Orthorhombic MnFePdNiPt4 from first principles

MnFePdNiPt4 was built from MnFePdNi5 (Amm2; itself made from Ni3Fe by substitution) by replacing 80% of the Ni by Pt in an ordered pattern.

The geometry is from PBE (VASP, 500 eV cutoff) under symmetry constraints. Values from the machine-learned potential MACE-MPA-0 follow a separate relaxation.

Computing times, on virtual CPUs of a shared server
Method | k-points | One run
PBE (VASP) | 10×7×7 | 3.4 min on 6 CPUs
MACE-MPA-0 | n/a | under 1 s on 1 CPU
One run is the wall time to compute the 8-atom cell from scratch, at fixed geometry with those k-points, plus any analysis of its bands, orbitals and charges, which differs between methods.

The density of states is a broadened average over interpolated bands, and can be 20% or more from the value at the Fermi level itself. The formation energy's elemental references include antiferromagnetic fcc Mn. The spins were started parallel, and another order may lie lower.

Formation energy (eV/atom): PBE gives −0.259, MACE-MPA-0 gives −0.261
Spin moment per atom (μB): PBE gives 1.17
Volume per atom (Å³): PBE gives 14.43, MACE-MPA-0 gives 14.54
Bulk modulus (GPa): MACE-MPA-0 gives 214
Density of states within 0.4 eV of E_F (states/eV per atom): PBE gives 0.82

It has no band gap in PBE, and the states at the Fermi level are mainly Pt d and Ni d.

At 0 K, MACE-MPA-0 finds no imaginary vibration in a supercell of 64 atoms. Its PBE energy of mixing from MnFePdNi5 and MnFePdPt5 in the Amm2 structure is −25 meV/atom.

The crystal is orthorhombic (Amm2). Its primitive cell in extended XYZ format, in Å:
8
Lattice="-3.874 0 0 0 -3.8204 3.9006 0 3.8204 3.9006" pbc="T T T"
Mn 0 0 0.001
Fe 0 0 3.873
Pt 0 -1.818 1.951
Pt -1.937 -1.884 3.901
Pt 0 1.818 1.951
Pt -1.937 1.884 3.901
Ni -1.937 0 1.978
Pd -1.937 0 5.849